Relaxed structures: ScNiSb

In ScNiSb, every Ni atom was replaced by Pd or Pt. Each began in the structure of ScNiSb, and the atoms and the lattice relaxed within its symmetry.

ScPdSb (F-43m), relaxed in PBE (VASP):
{"group": "F-43m", "cell": {"a": 6.38}, "sites": [["Pd", "4d", 0.25, 0.25, 0.75], ["Sb", "4a", 0, 0, 0], ["Sc", "4b", 0, 0, 0.5]]}

ScPtSb (F-43m), held on the lattice of ScNiSb, relaxed in PBE (VASP):
{"group": "F-43m", "cell": {"a": 6.119}, "sites": [["Pt", "4d", 0.25, 0.25, 0.75], ["Sb", "4a", 0, 0, 0], ["Sc", "4b", 0, 0, 0.5]]}
